Computed properties of AgCuBr2 (R-3m)

AgCuBr2 was derived from AgCuCl2 (R-3m; itself made from AgBr by substitution) by replacing Cl by Br.

How was it computed?
The geometry is from PBEsol (420 eV cutoff) under symmetry constraints. Single-point runs followed with the hybrid HSE06+D3(BJ). Values from the machine-learned potential PET-OMat-S follow a separate relaxation.

Computing times, on virtual CPUs of a shared Intel Xeon (Granite Rapids) server
Method | k-points | One run
PBEsol | 9×9×9 | 39 s on 1 CPU
r2SCAN | 9×9×9 | 69 s on 1 CPU
HSE06+D3(BJ) | 5×5×5 | 1.7 min on 1 CPU
PET-OMat-S | n/a | under 1 s on 1 CPU
One run is the wall time to compute the 4-atom cell from scratch, at fixed geometry with those k-points, plus any analysis of its bands, orbitals and charges, which differs between methods.

A machine-learned potential finds that this structure, once disturbed, distorts and gains at least 67 meV per atom. The formation energy's elemental references include the Br2 molecule.

Where are the atoms?
data_AgCuBr2
_symmetry_space_group_name_H-M 'R-3m'
_symmetry_Int_Tables_number 166
_cell_length_a 3.803
_cell_length_b 3.803
_cell_length_c 19.575
_cell_angle_alpha 90
_cell_angle_beta 90
_cell_angle_gamma 120
loop_
_atom_site_label
_atom_site_fract_x
_atom_site_fract_y
_atom_site_fract_z
Br1 0 0 0.2411
Cu1 0 0 0.5
Ag1 0 0 0

Cu has 6 Br at 2.63 Å; Ag has 6 Br at 2.84 Å.

What does the calculation predict?
Band gap (eV): PBEsol gives 0.06, HSE06+D3(BJ) gives 1.80
Formation energy (eV/atom): PBEsol gives −0.270, PET-OMat-S gives −0.300
Volume per atom (Å³): PBEsol gives 20.43, PET-OMat-S gives 22.02
Highest TO phonon at Γ (cm⁻¹): PBEsol gives 145, PET-OMat-S gives 132

The PBEsol gap is so narrow that the bands may be crossed or inverted.

What is known of its stability?
At 0 K, PBEsol finds it unstable, with imaginary vibration at the zone centre (down to 27i cm⁻¹).